Relaxed structures: Sr4As2BrI

In Sr4As2BrI, every Sr atom was replaced by Ca or Ba. Each began in the structure of Sr4As2BrI, and the atoms and the lattice relaxed within its symmetry.

Sr4As2BrI (R-3m), relaxed in mBEEF (VASP):
{"group": "R-3m", "cell": {"a": 4.607, "c": 46.456}, "sites": [["As", "6c", 0, 0, 0.2472], ["Br", "3b", 0, 0, 0.5], ["I", "3a", 0, 0, 0], ["Sr", "6c", 0, 0, 0.1197], ["Sr", "6c", 0, 0, 0.3858]]}

Ca4As2BrI (R-3m), relaxed in mBEEF (VASP):
{"group": "R-3m", "cell": {"a": 4.387, "c": 44.078}, "sites": [["As", "6c", 0, 0, 0.2477], ["Br", "3b", 0, 0, 0.5], ["Ca", "6c", 0, 0, 0.1189], ["Ca", "6c", 0, 0, 0.3857], ["I", "3a", 0, 0, 0]]}

Ca4As2BrI (R-3m), relaxed in LDA (SIESTA):
{"group": "R-3m", "cell": {"a": 4.246, "c": 42.152}, "sites": [["As", "6c", 0, 0, 0.247], ["Br", "3b", 0, 0, 0.5], ["Ca", "6c", 0, 0, 0.1206], ["Ca", "6c", 0, 0, 0.3855], ["I", "3a", 0, 0, 0]]}

Ba4As2BrI (R-3m), relaxed in PBEsol (our DFT code):
{"group": "R-3m", "cell": {"a": 4.737, "c": 47.675}, "sites": [["As", "6c", 0, 0, 0.2472], ["Ba", "6c", 0, 0, 0.1217], ["Ba", "6c", 0, 0, 0.3839], ["Br", "3b", 0, 0, 0.5], ["I", "3a", 0, 0, 0]]}

Ba4As2BrI (R-3m), relaxed in mBEEF (VASP):
{"group": "R-3m", "cell": {"a": 4.821, "c": 49.324}, "sites": [["As", "6c", 0, 0, 0.2473], ["Ba", "6c", 0, 0, 0.1204], ["Ba", "6c", 0, 0, 0.3851], ["Br", "3b", 0, 0, 0.5], ["I", "3a", 0, 0, 0]]}

Ba4As2BrI (R-3m), relaxed in LDA (SIESTA):
{"group": "R-3m", "cell": {"a": 4.689, "c": 46.993}, "sites": [["As", "6c", 0, 0, 0.2469], ["Ba", "6c", 0, 0, 0.1224], ["Ba", "6c", 0, 0, 0.3839], ["Br", "3b", 0, 0, 0.5], ["I", "3a", 0, 0, 0]]}

Ca4As2BrI (R-3m), held on the lattice of Sr4As2BrI, relaxed in r2SCAN (our DFT code):
{"group": "R-3m", "cell": {"a": 4.584, "c": 45.751}, "sites": [["As", "6c", 0, 0, 0.2474], ["Br", "3b", 0, 0, 0.5], ["Ca", "6c", 0, 0, 0.1176], ["Ca", "6c", 0, 0, 0.3877], ["I", "3a", 0, 0, 0]]}

Ca4As2BrI (R-3m), held on the lattice of Sr4As2BrI, relaxed in PBEsol (our DFT code):
{"group": "R-3m", "cell": {"a": 4.525, "c": 45.031}, "sites": [["As", "6c", 0, 0, 0.2475], ["Br", "3b", 0, 0, 0.5], ["Ca", "6c", 0, 0, 0.1179], ["Ca", "6c", 0, 0, 0.3872], ["I", "3a", 0, 0, 0]]}

Ca4As2BrI (R-3m), held on the lattice of Sr4As2BrI, relaxed in mBEEF (VASP):
{"group": "R-3m", "cell": {"a": 4.608, "c": 46.455}, "sites": [["As", "6c", 0, 0, 0.2476], ["Br", "3b", 0, 0, 0.5], ["Ca", "6c", 0, 0, 0.1171], ["Ca", "6c", 0, 0, 0.3877], ["I", "3a", 0, 0, 0]]}

Ca4As2BrI (R-3m), held on the lattice of Sr4As2BrI, relaxed in LDA (SIESTA):
{"group": "R-3m", "cell": {"a": 4.475, "c": 44.315}, "sites": [["As", "6c", 0, 0, 0.2472], ["Br", "3b", 0, 0, 0.5], ["Ca", "6c", 0, 0, 0.1186], ["Ca", "6c", 0, 0, 0.387], ["I", "3a", 0, 0, 0]]}
